SrMnFeF7 (C2)

The starting structure is that of BaCuFeF7 (C2), with Ba replaced by Sr, and Cu replaced by Mn.

Method
VASP relaxed the atoms and the lattice in PBE+U, with PBE PAW potentials (F, Mn_pv, Fe_pv, Sr_sv), a 520 eV cutoff, Gaussian smearing of 0.05 eV, U = 3.9 eV on Mn d, U = 5.3 eV on Fe d and 3×3×5 k-points along the computed cell's own vectors. r2SCAN was run once at that geometry, with no U, from the same starting spins. The spins are collinear and spin–orbit coupling is left out, so no moment has an orbital part. An atom's moment is the part within a sphere round it, so the atoms' moments needn't add up to the cell's. In a test, such moments on V to Ni lay typically 0.2 to 0.4 μB from measured ordered moments. In a test, a search of spin orders like the one below ended with antiparallel spins for three in four known antiferromagnets, and with parallel ones for seven in eight ferromagnets.

Computing times, on virtual CPUs of a shared Intel Xeon server
Method | k-points | Work | Runs | Total CPU time
PBE+U (VASP) | 3×3×5 | 1 cell of 20 atoms, relaxed | 8 | 3.6 h
r2SCAN (VASP) | 3×3×5 | 1 cell of 20 atoms, fixed geometry | 1 | 2.2 h
A total includes any relaxation, mostly from another method's geometry, and further runs for band edges, spin states, other properties or references, whose cells and meshes can differ.

The PBE+U formation energy is against the pure elements, each relaxed by the same method but with no U on Mn or Fe. It includes the fitted corrections of Wang et al. (2021) that the Materials Project uses: −0.462 eV for each F, −1.668 eV for each Mn and −2.256 eV for each Fe. In a test on known compounds, such values lay typically 0.05 eV per atom from measured enthalpies, and over 0.18 in one case of ten. It doesn't show whether the crystal is stable against other compounds.

Structure
The crystal is monoclinic (C2). Its 20-atom cell in POSCAR format:
SrMnFeF7
1.0
5.6423 -5.1935 0.0316
5.6423 5.1935 0.0316
-2.8343 0 4.7518
F Mn Fe Sr
14 2 2 2
Direct
0.6623 0.5674 0.278
0.4326 0.3377 0.722
0.3155 0.4209 0.2099
0.5791 0.6845 0.7901
0.0606 0.4641 0.4871
0.5359 0.9394 0.5129
0.9352 0.4989 0.983
0.5011 0.0648 0.017
0.8213 0.9372 0.2572
0.0628 0.1787 0.7428
0.1831 0.0915 0.2233
0.9085 0.8169 0.7767
0.1972 0.8028 0.5
0.8147 0.1853 0
0.9176 0.7062 0.3715
0.2938 0.0824 0.6285
0.074 0.3 0.1222
0.7 0.926 0.8778
0.6505 0.3495 0.5
0.3541 0.6459 0

Spin moments in μB, in the same order of atoms:
PBE+U: 0.02 −0.02 0.08 −0.08 0.09 −0.09 0.08 −0.08 −0.07 0.07 0.08 −0.08 0.00 0.00 4.66 −4.66 4.41 −4.41 0.00 0.00
r2SCAN: 0.03 −0.03 0.10 −0.10 0.11 −0.11 0.10 −0.10 −0.08 0.08 0.09 −0.09 0.00 0.00 4.55 −4.55 4.24 −4.24 0.00 0.00

Results
Property | Method and value
Net spin moment of the 20-atom cell | PBE+U gives 0.00 μB, r2SCAN gives 0.00 μB
Formation energy | PBE+U gives −3.201 eV/atom
Volume | PBE+U gives 13.97 Å³ per atom

In PBE+U the state given has antiparallel spins that cancel, and a gap at the computed k-points. Its spins started with sizes of 5 μB on Mn and 5 μB on Fe. The crystal was first relaxed from a start with parallel spins, and two other patterns of signs were then tried at that geometry. The lower lay 34 meV per atom of Fe or Mn below the first state, so it was relaxed in its turn and is the one given. The first had parallel spins, with a net moment of 20.00 μB for this cell. An order that wasn't tried may lie lower. The relaxation kept the symmetry of the atoms and their starting spins. Any distortions of under 0.02 Å were then averaged out.